Pt2Co2Ga3Al3 (Pm)

Pt2Co2Ga3Al3 was built from Pt2Ni2Ga3Al3 (Pm; itself made from Ni2Ga3 by substitution) by replacing Ni by Co.

Method
The geometry is from PBE (VASP, 450 eV cutoff) under symmetry constraints. Values from the machine-learned potential PET-OMat-S and LDA (our DFT code) follow a separate relaxation.

Computing times, on virtual CPUs of a shared Intel Xeon (Granite Rapids) server
Method | k-points | One run
PBE (VASP) | 7×8×5 | not given
LDA (our DFT code) | 7×8×5 | 80 s on 1 CPU
r2SCAN (our DFT code) | 7×8×5 | 6.9 min on 4 CPUs
PET-OMat-S | n/a | under 1 s on 1 CPU
One run is the wall time to compute the 10-atom cell from scratch, at fixed geometry with those k-points, plus any analysis of its bands, orbitals and charges, which differs between methods.

The density of states is a broadened average over interpolated bands, and can be 20% or more from the value at the Fermi level itself. The properties listed below are for a state with no moment on Co.

Structure
The crystal is monoclinic (Pm). Its primitive cell in POSCAR format:
Pt2Co2Ga3Al3
1.0
0 5.1025 0.0011
4.137 0 0
0 0.0049 -7.1746
Al Co Ga Pt
3 2 3 2
Direct
0.6355 0 0.3324
0.346 0.5 0.1747
0.022 0.5 0.4988
0.1395 0.5 0.8343
0.1519 0 0.3325
0.618 0.5 0.8357
0.3492 0 0.6558
0.0558 0 0.0017
0.8449 0 0.6648
0.8372 0.5 0.1694

Stability
At 0 K, PET-OMat-S finds no imaginary vibration in a supercell of 40 atoms.

Properties
Method | Formation energy (eV/atom) | Volume per atom (Å³) | Bulk modulus (GPa) | Density of states within 0.4 eV of E_F (states/eV per atom)
PBE | −0.566 | 15.14 | n/a | 0.49
PET-OMat-S | −0.568 | 15.16 | 134 | n/a
LDA | −0.619 | 14.22 | n/a | 0.45

It has no band gap in PBE.